Relaxed structures: C24H16F4I2N2

A uniaxial stress strained C24H16F4I2N2 along [010]. Positive strain is tensile. The atoms and the rest of the lattice relaxed, so that the only stress is the imposed one.

C24H16F4I2N2 (P-1), relaxed in rVV10:
{"group": "P-1", "cell": {"a": 6.199, "b": 9.128, "c": 10.801, "alpha": 101.38, "beta": 102.6, "gamma": 109.28}, "sites": [["C", "2i", 0.0154, 0.2595, 0.374], ["C", "2i", 0.0501, 0.8363, 0.7574], ["C", "2i", 0.1647, 0.7631, 0.5633], ["C", "2i", 0.2574, 0.3848, 0.954], ["C", "2i", 0.2644, 0.3815, 0.4411], ["C", "2i", 0.2848, 0.9491, 0.8191], ["C", "2i", 0.3116, 0.2568, 0.6327], ["C", "2i", 0.3284, 0.5191, 0.9069], ["C", "2i", 0.3655, 0.4959, 0.3783], ["C", "2i", 0.3954, 0.8783, 0.6326], ["C", "2i", 0.4018, 0.3842, 0.5652], ["C", "2i", 0.4347, 0.3686, 0.048], ["F", "2i", 0.1662, 0.5419, 0.8131], ["F", "2i", 0.3801, 0.239, 0.0977], ["H", "2i", 0.0811, 0.1755, 0.1889], ["H", "2i", 0.1279, 0.6897, 0.4627], ["H", "2i", 0.1658, 0.2676, 0.671], ["H", "2i", 0.239, 0.1335, 0.5637], ["H", "2i", 0.2558, 0.4944, 0.2837], ["H", "2i", 0.3383, 0.0251, 0.9209], ["H", "2i", 0.4572, 0.2655, 0.7161], ["H", "2i", 0.4612, 0.102, 0.4134], ["I", "2i", 0.1042, 0.7961, 0.1262], ["N", "2i", 0.4553, 0.9712, 0.7581]]}

C24H16F4I2N2 (P-1), -1.2% uniaxial strain along [010], relaxed in rVV10 (doubtful: the cells may differ in a second way, such as a distortion that only some of them made, so their differences needn't come from the stated change):
{"group": "P-1", "cell": {"a": 6.943, "b": 8.828, "c": 10.294, "alpha": 66.11, "beta": 75.65, "gamma": 68.64}, "sites": [["C", "2i", 0.0272, 0.3753, 0.4371], ["C", "2i", 0.0475, 0.366, 0.9503], ["C", "2i", 0.0716, 0.2359, 0.375], ["C", "2i", 0.1185, 0.6172, 0.4409], ["C", "2i", 0.1295, 0.6108, 0.9515], ["C", "2i", 0.1419, 0.4943, 0.3799], ["C", "2i", 0.1747, 0.4737, 0.9032], ["C", "2i", 0.2314, 0.8543, 0.2335], ["C", "2i", 0.2472, 0.7382, 0.3747], ["C", "2i", 0.3543, 0.9659, 0.1744], ["C", "2i", 0.3911, 0.739, 0.4491], ["C", "2i", 0.4912, 0.1455, 0.6185], ["F", "2i", 0.1025, 0.2338, 0.8988], ["F", "2i", 0.3436, 0.4446, 0.8052], ["H", "2i", 0.0681, 0.7659, 0.6554], ["H", "2i", 0.1232, 0.8591, 0.1705], ["H", "2i", 0.1335, 0.106, 0.4535], ["H", "2i", 0.1874, 0.2532, 0.2803], ["H", "2i", 0.2573, 0.4885, 0.2867], ["H", "2i", 0.3437, 0.058, 0.0652], ["H", "2i", 0.3777, 0.1426, 0.5635], ["H", "2i", 0.413, 0.6496, 0.5582], ["I", "2i", 0.3085, 0.7921, 0.8655], ["N", "2i", 0.4901, 0.9675, 0.2467]]}

C24H16F4I2N2 (P-1), +1.2% uniaxial strain along [010], relaxed in rVV10:
{"group": "P-1", "cell": {"a": 6.115, "b": 9.233, "c": 10.812, "alpha": 101.41, "beta": 102.28, "gamma": 108.94}, "sites": [["C", "2i", 0.0157, 0.2593, 0.3736], ["C", "2i", 0.0456, 0.835, 0.7569], ["C", "2i", 0.1685, 0.7649, 0.5646], ["C", "2i", 0.2573, 0.3843, 0.9542], ["C", "2i", 0.2645, 0.3814, 0.4408], ["C", "2i", 0.2804, 0.948, 0.8187], ["C", "2i", 0.3129, 0.2595, 0.633], ["C", "2i", 0.3244, 0.5178, 0.908], ["C", "2i", 0.3654, 0.4948, 0.3781], ["C", "2i", 0.3988, 0.8801, 0.6339], ["C", "2i", 0.4022, 0.3853, 0.5652], ["C", "2i", 0.4387, 0.3692, 0.0472], ["F", "2i", 0.158, 0.5395, 0.8153], ["F", "2i", 0.3885, 0.2405, 0.096], ["H", "2i", 0.0889, 0.1779, 0.1901], ["H", "2i", 0.1351, 0.6928, 0.4647], ["H", "2i", 0.1645, 0.2696, 0.6714], ["H", "2i", 0.242, 0.138, 0.5647], ["H", "2i", 0.2556, 0.4925, 0.2833], ["H", "2i", 0.3306, 0.0229, 0.9199], ["H", "2i", 0.4546, 0.099, 0.4114], ["H", "2i", 0.46, 0.2686, 0.7162], ["I", "2i", 0.1042, 0.7966, 0.1256], ["N", "2i", 0.4547, 0.9716, 0.7586]]}

C24H16F4I2N2 (P-1), +2.4% uniaxial strain along [010], relaxed in rVV10:
{"group": "P-1", "cell": {"a": 6.066, "b": 9.344, "c": 10.769, "alpha": 101.79, "beta": 101.93, "gamma": 108.75}, "sites": [["C", "2i", 0.017, 0.2581, 0.3737], ["C", "2i", 0.0443, 0.8338, 0.7581], ["C", "2i", 0.1674, 0.7685, 0.5632], ["C", "2i", 0.2576, 0.3839, 0.954], ["C", "2i", 0.2653, 0.3808, 0.4409], ["C", "2i", 0.2798, 0.946, 0.8201], ["C", "2i", 0.3201, 0.2622, 0.6343], ["C", "2i", 0.3214, 0.5162, 0.9082], ["C", "2i", 0.3635, 0.4927, 0.3776], ["C", "2i", 0.3981, 0.8829, 0.6326], ["C", "2i", 0.405, 0.3866, 0.5658], ["C", "2i", 0.4417, 0.3704, 0.0468], ["F", "2i", 0.152, 0.5361, 0.8156], ["F", "2i", 0.3945, 0.2431, 0.0951], ["H", "2i", 0.0903, 0.1808, 0.1879], ["H", "2i", 0.1342, 0.6986, 0.4622], ["H", "2i", 0.1673, 0.2682, 0.6718], ["H", "2i", 0.2519, 0.4882, 0.2822], ["H", "2i", 0.2562, 0.142, 0.5665], ["H", "2i", 0.3301, 0.0188, 0.9223], ["H", "2i", 0.455, 0.0944, 0.4136], ["H", "2i", 0.4692, 0.275, 0.7186], ["I", "2i", 0.104, 0.7971, 0.126], ["N", "2i", 0.4542, 0.9718, 0.7587]]}

C24H16F4I2N2 (P-1), +2.4% uniaxial strain along [010], other dimensions held, relaxed in rVV10:
{"group": "P-1", "cell": {"a": 6.216, "b": 9.327, "c": 10.817, "alpha": 69.67, "beta": 77.53, "gamma": 70.69}, "sites": [["C", "2i", 0.0198, 0.3846, 0.4362], ["C", "2i", 0.0586, 0.2585, 0.3699], ["C", "2i", 0.0667, 0.3706, 0.953], ["C", "2i", 0.1165, 0.6183, 0.4405], ["C", "2i", 0.1258, 0.6157, 0.9532], ["C", "2i", 0.1319, 0.5043, 0.3792], ["C", "2i", 0.1896, 0.4835, 0.9072], ["C", "2i", 0.2136, 0.8355, 0.2419], ["C", "2i", 0.2433, 0.7401, 0.3731], ["C", "2i", 0.3351, 0.9483, 0.1805], ["C", "2i", 0.4003, 0.7629, 0.4358], ["C", "2i", 0.4846, 0.122, 0.6331], ["F", "2i", 0.142, 0.2435, 0.9041], ["F", "2i", 0.3738, 0.4631, 0.8138], ["H", "2i", 0.0946, 0.8236, 0.188], ["H", "2i", 0.0953, 0.7325, 0.6698], ["H", "2i", 0.1063, 0.1378, 0.44], ["H", "2i", 0.1966, 0.2674, 0.2875], ["H", "2i", 0.2412, 0.5061, 0.2852], ["H", "2i", 0.3124, 0.0242, 0.0789], ["H", "2i", 0.3613, 0.1025, 0.5869], ["H", "2i", 0.4362, 0.69, 0.5364], ["I", "2i", 0.3059, 0.7961, 0.8732], ["N", "2i", 0.4829, 0.9707, 0.2415]]}
